Cubic Cr3In from first principles

This crystal was modelled from Cr3Al (Pm-3n) by replacing Al by In.

The geometry is from r2SCAN (VASP, 450 eV cutoff) under symmetry constraints. Single-point runs followed with RPA@r2SCAN (VASP). Values from PBEsol (VASP) follow a separate relaxation.

Computing times, on virtual CPUs of a shared Intel Xeon server
Method | k-points | One run
r2SCAN (VASP) | 8×8×8 | not given
PBEsol (VASP) | 8×8×8 | not given
LAK (VASP) | 8×8×8 | not given
RPA@r2SCAN (VASP) | n/a | not given
PBEsol+DMFT (w2dynamics) | 14×14×14 | 6.5 min on 8 CPUs
One run is the wall time to compute the 8-atom cell from scratch, at fixed geometry with those k-points, plus any analysis of its bands, orbitals and charges, which differs between methods. The RPA's time for a cell covers about twenty starts of its program, on the primitive cell and several k-meshes, which count as one run. DMFT's k-points and times are for primitive cells, which can have fewer atoms, and one run covers its bands and all the iterations of its loop.

A machine-learned potential finds that this structure, once disturbed, distorts and gains at least 13 meV per atom. The properties listed below are for a state with no moment on Cr. The RPA's numerical error is about 5 meV per atom in a crystal with a clear gap and 15 in one without, or at times three times that, so it doesn't resolve smaller differences. Its formation energies count from magnetic elements whose own energies can be 0.1 to 0.2 eV per atom off. The density of states is a broadened average over interpolated bands, and can be 20% or more from the value at the Fermi level itself.

The crystal is cubic (Pm-3n). Its primitive cell in POSCAR format:
Cr3In
1.0
4.7507 0 0
0 4.7507 0
0 0 4.7507
In Cr
2 6
Direct
0 0 0
0.5 0.5 0.5
0.25 0 0.5
0.75 0 0.5
0.5 0.75 0
0.5 0.25 0
0 0.5 0.75
0 0.5 0.25

Formation energy (eV/atom): r2SCAN gives 0.644, PBEsol gives 0.401, RPA@r2SCAN gives 0.318
Volume per atom (Å³): r2SCAN gives 13.40, PBEsol gives 13.22
Density of states at E_F (states/eV per atom): r2SCAN gives 0.85, PBEsol gives 0.85
Highest phonon at Γ (cm⁻¹): PBEsol gives 292

It has no band gap in r2SCAN, and the states at the Fermi level are mainly Cr d. LAK in the program VASP disagrees on the formation energy, giving 0.923 eV/atom. Dynamical mean-field theory (PBEsol+DMFT in w2dynamics; U = 4.5 eV and J = 0.7 eV on Cr d) describes the paramagnet at 600 K. Such results depend on U and J. The paramagnet is a Fermi liquid. It has a mass enhancement of 1.5 and no large unscreened d moment.

At 0 K, r2SCAN finds it unstable against strain, though PBEsol finds no imaginary vibration at the zone centre. In r2SCAN it is unstable against its elements.